Relaxed structures: CrSi2

Shear strain was applied to CrSi2 between [010] and [100]. The strain is the decrease of the right angle between them, in hundredths of a radian. Only the atoms relaxed in the strained cells.

CrSi2 (Fddd), relaxed in HSE06 (VASP):
{"group": "Fddd", "origin": 2, "cell": {"a": 4.319, "b": 7.529, "c": 8.4}, "sites": [["Cr", "8b", 0.125, 0.125, 0.625], ["Si", "16f", 0.125, 0.2926, 0.125]]}

CrSi2 (Fddd), relaxed in LDA (GPAW):
{"group": "Fddd", "origin": 2, "cell": {"a": 4.334, "b": 7.564, "c": 8.336}, "sites": [["Cr", "8b", 0.125, 0.125, 0.625], ["Si", "16f", 0.125, 0.2929, 0.125]]}

CrSi2 (Fddd), relaxed in WC (SIESTA):
{"group": "Fddd", "origin": 2, "cell": {"a": 4.372, "b": 7.631, "c": 8.412}, "sites": [["Cr", "8b", 0.125, 0.125, 0.625], ["Si", "16f", 0.125, 0.2924, 0.125]]}

CrSi2 (Fddd), +1.12% shear strain between [010] and [100], relaxed in HSE06 (VASP):
{"group": "C2/c", "cell": {"a": 4.32, "b": 8.399, "c": 4.319, "beta": 119.36}, "sites": [["Cr", "4e", 0, 0.125, 0.25], ["Si", "8f", 0.1684, 0.3751, 0.0852]]}

CrSi2 (Fddd), +1.12% shear strain between [010] and [100], relaxed in PBEsol (VASP):
{"group": "C2/c", "cell": {"a": 4.357, "b": 8.396, "c": 4.357, "beta": 119.35}, "sites": [["Cr", "4e", 0, 0.125, 0.25], ["Si", "8f", 0.1685, 0.3751, 0.0855]]}

CrSi2 (Fddd), +1.12% shear strain between [010] and [100], relaxed in r2SCAN (VASP):
{"group": "C2/c", "cell": {"a": 4.35, "b": 8.413, "c": 4.353, "beta": 119.33}, "sites": [["Cr", "4e", 0, 0.125, 0.25], ["Si", "8f", 0.1681, 0.3751, 0.0848]]}

CrSi2 (Fddd), +1.12% shear strain between [010] and [100], relaxed in LDA (GPAW):
{"group": "C2/c", "cell": {"a": 4.334, "b": 8.336, "c": 4.338, "beta": 119.33}, "sites": [["Cr", "4e", 0, 0.125, 0.25], ["Si", "8f", 0.1686, 0.3751, 0.0858]]}

CrSi2 (Fddd), +2.25% shear strain between [010] and [100], relaxed in HSE06 (VASP):
{"group": "C2/c", "cell": {"a": 4.32, "b": 8.399, "c": 4.298, "beta": 118.87}, "sites": [["Cr", "4e", 0, 0.125, 0.25], ["Si", "8f", 0.1691, 0.3753, 0.0853]]}

CrSi2 (Fddd), +2.25% shear strain between [010] and [100], relaxed in PBEsol (VASP):
{"group": "C2/c", "cell": {"a": 4.357, "b": 8.396, "c": 4.336, "beta": 118.86}, "sites": [["Cr", "4e", 0, 0.1249, 0.25], ["Si", "8f", 0.1692, 0.3753, 0.0855]]}

CrSi2 (Fddd), +2.25% shear strain between [010] and [100], relaxed in r2SCAN (VASP):
{"group": "C2/c", "cell": {"a": 4.35, "b": 8.413, "c": 4.332, "beta": 118.84}, "sites": [["Cr", "4e", 0, 0.1249, 0.25], ["Si", "8f", 0.1688, 0.3753, 0.0849]]}

CrSi2 (Fddd), +2.25% shear strain between [010] and [100], relaxed in LDA (GPAW):
{"group": "C2/c", "cell": {"a": 4.334, "b": 8.336, "c": 4.317, "beta": 118.84}, "sites": [["Cr", "4e", 0, 0.1249, 0.25], ["Si", "8f", 0.1694, 0.3753, 0.0859]]}

CrSi2 (Fddd), +3.38% shear strain between [010] and [100], relaxed in HSE06 (VASP):
{"group": "C2/c", "cell": {"a": 4.32, "b": 8.399, "c": 4.277, "beta": 118.38}, "sites": [["Cr", "4e", 0, 0.125, 0.25], ["Si", "8f", 0.1699, 0.3754, 0.0854]]}

CrSi2 (Fddd), +3.38% shear strain between [010] and [100], relaxed in PBEsol (VASP):
{"group": "C2/c", "cell": {"a": 4.358, "b": 8.396, "c": 4.315, "beta": 118.37}, "sites": [["Cr", "4e", 0, 0.1249, 0.25], ["Si", "8f", 0.17, 0.3754, 0.0856]]}

CrSi2 (Fddd), +3.38% shear strain between [010] and [100], relaxed in r2SCAN (VASP):
{"group": "C2/c", "cell": {"a": 4.35, "b": 8.413, "c": 4.311, "beta": 118.35}, "sites": [["Cr", "4e", 0, 0.1249, 0.25], ["Si", "8f", 0.1695, 0.3754, 0.085]]}

CrSi2 (Fddd), +3.38% shear strain between [010] and [100], relaxed in LDA (GPAW):
{"group": "C2/c", "cell": {"a": 4.335, "b": 8.336, "c": 4.296, "beta": 118.35}, "sites": [["Cr", "4e", 0, 0.1249, 0.25], ["Si", "8f", 0.1702, 0.3754, 0.086]]}

CrSi2 (Fddd), +3.38% shear strain between [010] and [100], relaxed in WC (SIESTA):
{"group": "C2/c", "cell": {"a": 4.373, "b": 8.412, "c": 4.333, "beta": 118.35}, "sites": [["Cr", "4e", 0, 0.1248, 0.25], ["Si", "8f", 0.1696, 0.3754, 0.0849]]}
